Computed properties of MgZn2Sn2Se5 (R3m)

This crystal was built from MgCd2Sn2Se5 (R3m; itself made from CdSe by substitution) by replacing Cd by Zn.

r2SCAN: meta-GGA DFT (our DFT code), gave the structure
PBEsol: plane-wave DFT (our DFT code), relaxed for itself
PET-OMat-S: machine-learned potential, relaxed for itself

Computing times, on virtual CPUs of a shared AMD EPYC server
Method | k-points | One run
r2SCAN (our DFT code) | 8×8×8 | 3.1 min on 1 CPU
PBEsol (our DFT code) | 8×8×8 | 2.2 min on 1 CPU
HSE06 (our DFT code) | 8×8×8 | 1.8 min on 16 CPUs
PET-OMat-S | n/a | under 1 s on 1 CPU
One run is the wall time to compute the 10-atom cell from scratch, at fixed geometry with those k-points, plus any analysis of its bands, orbitals and charges, which differs between methods.

A machine-learned potential finds that this structure, once disturbed, distorts and gains at least 52 meV per atom. The density of states is a broadened average over interpolated bands, and can be 20% or more from the value at the Fermi level itself.

Trigonal, R3m (No. 160, hexagonal axes), with a = 3.963 Å, c = 49.452 Å
Mg 3a (0, 0, 0.8060)
Se 3a (0, 0, 0.2907), 3a (0, 0, 0.8985), 3a (0, 0, 0.5049), 3a (0, 0, 0.1090), 3a (0, 0, 0.6993)
Zn 3a (0, 0, 0.5937), 3a (0, 0, 0.2006)
Sn 3a (0, 0, 0.9943), 3a (0, 0, 0.4031)

Formation energy (eV/atom): r2SCAN gives −0.622, PBEsol gives −0.559, PET-OMat-S gives −0.549
Volume per atom (Å³): r2SCAN gives 22.42, PBEsol gives 21.80, PET-OMat-S gives 23.06
Density of states at E_F (states/eV per atom): r2SCAN gives 0.08, PBEsol gives 0.11
Highest phonon at Γ (cm⁻¹): r2SCAN gives 259, PBEsol gives 254, PET-OMat-S gives 242

It has no band gap in r2SCAN. It has none in HSE06 either. Local-orbital rev-vdW-DF2 in the program CP2K has no result, as it failed a test of convergence.

At 0 K, r2SCAN finds it unstable, with imaginary vibration at the zone centre (down to 48i cm⁻¹), though PBEsol finds no imaginary vibration at the zone centre.